GdFe2CoGe2 (P6/mmm)

The starting structure is that of DyCo3Ga2 (P6/mmm), with Dy replaced by Gd, the Co on one of its sites replaced by Fe, and Ga replaced by Ge.

VASP relaxed the atoms and the lattice in PBE+U, with PBE PAW potentials (Fe_pv, Co, Ge_d, Gd), a 520 eV cutoff, Gaussian smearing of 0.1 eV, U = 6 eV on Gd f and 4×4×7 k-points along the computed cell's own vectors. The spins are collinear and spin–orbit coupling is left out, so no moment has an orbital part. An atom's moment is the part within a sphere round it, so the atoms' moments needn't add up to the cell's. In a test, such moments on V to Ni lay typically 0.2 to 0.4 μB from measured ordered moments. In a test, a search of spin orders like the one below ended with antiparallel spins for three in four known antiferromagnets, and with parallel ones for seven in eight ferromagnets.

Computing times, on virtual CPUs of a shared Intel Xeon server
Method | k-points | Work | Runs | Total CPU time
PBE+U (VASP) | 4×4×7 | 1 cell of 18 atoms, relaxed | 5 | 16 h
A total includes any relaxation, mostly from another method's geometry, and further runs for band edges, spin states, other properties or references, whose cells and meshes can differ.

A machine-learned potential finds that the relaxed structure, once disturbed, distorts and gains about 86 meV per atom or more. The PBE+U formation energy is against the pure elements, each relaxed by the same method, and has no fitted corrections. In a test on known compounds, such values lay typically 0.05 eV per atom from measured enthalpies, and over 0.18 in one case of ten. It doesn't show whether the crystal is stable against other compounds.

The crystal is hexagonal, P6/mmm (No. 191), with a = 9.163 Å, c = 3.759 Å. These and the sites are of the conventional cell, and the computed one has 18 atoms.

Element | Site | Position | Spin moment in PBE+U (μB)
Fe | 6l | 0.1770, 0.3540, 0 | −1.03
Co | 3f | 0, 1/2, 0 | −0.54
Ge | 6k | 0, 0.3249, 1/2 | 0.04
Gd | 1a | 0, 0, 0 | 7.04
Gd | 2d | 1/3, 2/3, 1/2 | 6.98

Property | Method and value
Net spin moment of the 18-atom cell | PBE+U gives 14.95 μB
Formation energy | PBE+U gives −0.249 eV/atom
Volume | PBE+U gives 15.19 Å³ per atom

In PBE+U the state given has antiparallel spins that don't cancel, and no gap or one of under 0.1 eV. Its spins started with sizes of 3 μB on Fe, 2.5 μB on Co and 7 μB on Gd. The crystal was first relaxed from a start with the spin of Gd opposed to those of the 3d metals, and two other patterns of signs were then tried at that geometry. The first state is the one given. The nearest other had parallel spins, with a net moment of 26.52 μB for this cell, and lay 28 meV per atom of Co, Fe or Gd above it. An order that wasn't tried may lie lower. The relaxation kept the symmetry of the atoms and their starting spins. Any distortions of under 0.02 Å were then averaged out.